Relaxed structures: In6Se5S

A uniaxial stress strained a sheet of In6Se5S along a shortest lattice vector. Positive strain is tensile. The atoms and the rest of the lattice relaxed, so that the only stress is the imposed one.

A sheet of In6Se5S, relaxed in r2SCAN:
12
Lattice="-2.0057 -10.4126 0 4.0114 0 0 0 0 18.3834" pbc="T T F"
Se 0 -6.934 6.507
Se 2.006 -3.459 6.54
Se 0 0.001 6.525
In 0 -9.245 7.792
In 2.006 -5.786 7.793
In 0 -2.305 7.819
In 0 -9.217 10.587
In 2.006 -5.81 10.59
In 0 -2.305 10.618
S 0 -6.934 11.693
Se 2.006 -10.374 11.872
Se 2.006 -3.495 11.879

A sheet of In6Se5S, relaxed in PBEsol:
12
Lattice="-1.9864 -10.3092 0 3.9729 0 0 0 0 18.3834" pbc="T T F"
Se 0 -6.865 6.499
Se 1.986 -3.425 6.531
Se 0 0 6.517
In 0 -9.153 7.803
In 1.986 -5.73 7.805
In 0 -2.283 7.83
In 0 -9.126 10.575
In 1.986 -5.753 10.579
In 0 -2.281 10.605
S 0 -6.864 11.704
Se 1.986 -10.271 11.879
Se 1.986 -3.459 11.886

A sheet of In6Se5S, relaxed in r2SCAN+D3(BJ):
12
Lattice="-1.9958 -10.3605 0 3.9916 0 0 0 0 18.3834" pbc="T T F"
Se 0 -6.899 6.504
Se 1.996 -3.442 6.537
Se 0 0 6.522
In 0 -9.199 7.796
In 1.996 -5.757 7.798
In 0 -2.294 7.824
In 0 -9.172 10.582
In 1.996 -5.781 10.586
In 0 -2.293 10.613
S 0 -6.899 11.697
Se 1.996 -10.322 11.875
Se 1.996 -3.477 11.882

A sheet of In6Se5S, -2% uniaxial strain along a shortest lattice vector, relaxed in r2SCAN:
12
Lattice="-1.9656 -10.4717 0 3.9313 0 0 0 0 18.3834" pbc="T T F"
Se 0 -6.983 6.493
Se 1.966 -3.489 6.525
Se 0 -0.01 6.51
In 0 -9.286 7.791
In 1.966 -5.807 7.795
In 0 -2.307 7.82
In 0 -9.261 10.585
In 1.966 -5.833 10.59
In 0 -2.308 10.617
S 0 -6.985 11.709
Se 1.966 -10.444 11.887
Se 1.966 -3.525 11.894

A sheet of In6Se5S, -2% uniaxial strain along a shortest lattice vector, relaxed in PBEsol:
12
Lattice="-1.9468 -10.3676 0 3.8936 0 0 0 0 18.3834" pbc="T T F"
Se 0 -6.914 6.485
Se 1.947 -3.455 6.516
Se 0 -0.011 6.502
In 0 -9.193 7.803
In 1.947 -5.749 7.807
In 0 -2.284 7.831
In 0 -9.169 10.574
In 1.947 -5.775 10.58
In 0 -2.284 10.604
S 0 -6.915 11.72
Se 1.947 -10.341 11.894
Se 1.947 -3.49 11.901

A sheet of In6Se5S, -2% uniaxial strain along a shortest lattice vector, relaxed in r2SCAN+D3(BJ):
12
Lattice="-1.9559 -10.4199 0 3.9119 0 0 0 0 18.3834" pbc="T T F"
Se 0 -6.949 6.49
Se 1.956 -3.472 6.521
Se 0 -0.01 6.507
In 0 -9.239 7.796
In 1.956 -5.778 7.799
In 0 -2.295 7.824
In 0 -9.215 10.581
In 1.956 -5.804 10.586
In 0 -2.296 10.612
S 0 -6.95 11.713
Se 1.956 -10.393 11.889
Se 1.956 -3.508 11.896

A sheet of In6Se5S, -1% uniaxial strain along a shortest lattice vector, relaxed in r2SCAN:
12
Lattice="-1.9857 -10.4424 0 3.9714 0 0 0 0 18.3834" pbc="T T F"
Se 0 -6.959 6.5
Se 1.986 -3.474 6.532
Se 0 -0.005 6.518
In 0 -9.266 7.792
In 1.986 -5.797 7.794
In 0 -2.306 7.82
In 0 -9.239 10.586
In 1.986 -5.822 10.59
In 0 -2.306 10.617
S 0 -6.959 11.701
Se 1.986 -10.409 11.879
Se 1.986 -3.51 11.886

A sheet of In6Se5S, -1% uniaxial strain along a shortest lattice vector, relaxed in PBEsol:
12
Lattice="-1.9666 -10.3386 0 3.9333 0 0 0 0 18.3834" pbc="T T F"
Se 0 -6.889 6.492
Se 1.967 -3.44 6.524
Se 0 -0.005 6.51
In 0 -9.173 7.803
In 1.967 -5.74 7.806
In 0 -2.283 7.831
In 0 -9.148 10.575
In 1.967 -5.764 10.58
In 0 -2.283 10.604
S 0 -6.89 11.712
Se 1.967 -10.306 11.887
Se 1.967 -3.475 11.893

A sheet of In6Se5S, -1% uniaxial strain along a shortest lattice vector, relaxed in r2SCAN+D3(BJ):
12
Lattice="-1.9759 -10.3904 0 3.9518 0 0 0 0 18.3834" pbc="T T F"
Se 0 -6.924 6.497
Se 1.976 -3.457 6.529
Se 0 -0.005 6.515
In 0 -9.219 7.796
In 1.976 -5.768 7.799
In 0 -2.295 7.824
In 0 -9.194 10.581
In 1.976 -5.792 10.586
In 0 -2.295 10.613
S 0 -6.925 11.705
Se 1.976 -10.358 11.882
Se 1.976 -3.493 11.889

A sheet of In6Se5S, +1% uniaxial strain along a shortest lattice vector, relaxed in r2SCAN:
12
Lattice="-2.0258 -10.3821 0 4.0516 0 0 0 0 18.3834" pbc="T T F"
Se 2.026 -10.377 6.532
Se 0 -6.909 6.515
Se 2.026 -3.444 6.548
In 0 -9.224 7.792
In 2.026 -5.776 7.792
In 0 -2.304 7.819
In 0 -9.195 10.588
In 2.026 -5.798 10.59
In 0 -2.303 10.618
S 0 -6.908 11.685
Se 2.026 -10.338 11.865
Se 2.026 -3.479 11.872

A sheet of In6Se5S, +1% uniaxial strain along a shortest lattice vector, relaxed in PBEsol:
12
Lattice="-2.0064 -10.279 0 4.0128 0 0 0 0 18.3834" pbc="T T F"
Se 2.006 -10.274 6.524
Se 0 -6.84 6.507
Se 2.006 -3.41 6.539
In 0 -9.133 7.803
In 2.006 -5.719 7.804
In 0 -2.282 7.83
In 0 -9.104 10.576
In 2.006 -5.741 10.579
In 0 -2.28 10.606
S 0 -6.838 11.695
Se 2.006 -10.235 11.872
Se 2.006 -3.444 11.879

A sheet of In6Se5S, +1% uniaxial strain along a shortest lattice vector, relaxed in r2SCAN+D3(BJ):
12
Lattice="-2.0158 -10.3298 0 4.0317 0 0 0 0 18.3834" pbc="T T F"
Se 2.016 -10.324 6.529
Se 0 -6.874 6.512
Se 2.016 -3.426 6.545
In 0 -9.178 7.795
In 2.016 -5.747 7.797
In 0 -2.293 7.824
In 0 -9.149 10.583
In 2.016 -5.769 10.586
In 0 -2.291 10.614
S 0 -6.873 11.689
Se 2.016 -10.285 11.867
Se 2.016 -3.462 11.875

A sheet of In6Se5S, +2% uniaxial strain along a shortest lattice vector, relaxed in r2SCAN:
12
Lattice="-2.0458 -10.351 0 4.0917 0 0 0 0 18.3834" pbc="T T F"
Se 2.046 -10.341 6.54
Se 0 -6.883 6.522
Se 2.046 -3.429 6.556
In 0 -9.203 7.792
In 2.046 -5.765 7.791
In 0 -2.303 7.819
In 0 -9.171 10.588
In 2.046 -5.786 10.59
In 0 -2.301 10.619
S 0 -6.881 11.676
Se 2.046 -10.301 11.857
Se 2.046 -3.464 11.865

A sheet of In6Se5S, +2% uniaxial strain along a shortest lattice vector, relaxed in PBEsol:
12
Lattice="-2.0262 -10.2485 0 4.0525 0 0 0 0 18.3834" pbc="T T F"
Se 2.026 -10.238 6.531
Se 0 -6.815 6.514
Se 2.026 -3.394 6.547
In 0 -9.112 7.803
In 2.026 -5.709 7.803
In 0 -2.281 7.83
In 0 -9.081 10.577
In 2.026 -5.729 10.579
In 0 -2.278 10.607
S 0 -6.812 11.687
Se 2.026 -10.198 11.865
Se 2.026 -3.428 11.872

A sheet of In6Se5S, +2% uniaxial strain along a shortest lattice vector, relaxed in r2SCAN+D3(BJ):
12
Lattice="-2.0358 -10.2986 0 4.0716 0 0 0 0 18.3834" pbc="T T F"
Se 2.036 -10.288 6.536
Se 0 -6.848 6.519
Se 2.036 -3.411 6.553
In 0 -9.157 7.795
In 2.036 -5.736 7.796
In 0 -2.291 7.824
In 0 -9.126 10.583
In 2.036 -5.756 10.586
In 0 -2.289 10.615
S 0 -6.846 11.68
Se 2.036 -10.248 11.86
Se 2.036 -3.446 11.868

A sheet of In6Se5S, +2% uniaxial strain along a shortest lattice vector, other dimensions held, relaxed in r2SCAN:
12
Lattice="-2.0458 -10.4125 0 4.0917 0 0 0 0 18.3834" pbc="T T F"
Se 2.046 -10.404 6.546
Se 0 -6.927 6.528
Se 2.046 -3.452 6.562
In 0 -9.254 7.792
In 2.046 -5.796 7.791
In 0 -2.313 7.819
In 0 -9.223 10.589
In 2.046 -5.818 10.59
In 0 -2.312 10.619
S 0 -6.925 11.671
Se 2.046 -10.365 11.851
Se 2.046 -3.487 11.858

A sheet of In6Se5S, +2% uniaxial strain along a shortest lattice vector, other dimensions held, relaxed in PBEsol:
12
Lattice="-2.0262 -10.309 0 4.0525 0 0 0 0 18.3834" pbc="T T F"
Se 2.026 -10.301 6.538
Se 0 -6.857 6.52
Se 2.026 -3.417 6.553
In 0 -9.163 7.803
In 2.026 -5.74 7.803
In 0 -2.291 7.829
In 0 -9.131 10.578
In 2.026 -5.761 10.58
In 0 -2.289 10.606
S 0 -6.855 11.682
Se 2.026 -10.262 11.858
Se 2.026 -3.451 11.865

A sheet of In6Se5S, +2% uniaxial strain along a shortest lattice vector, other dimensions held, relaxed in r2SCAN+D3(BJ):
12
Lattice="-2.0358 -10.3604 0 4.0716 0 0 0 0 18.3834" pbc="T T F"
Se 2.036 -10.352 6.543
Se 0 -6.892 6.525
Se 2.036 -3.434 6.558
In 0 -9.208 7.795
In 2.036 -5.767 7.796
In 0 -2.302 7.823
In 0 -9.177 10.584
In 2.036 -5.789 10.586
In 0 -2.301 10.615
S 0 -6.89 11.675
Se 2.036 -10.313 11.854
Se 2.036 -3.469 11.861
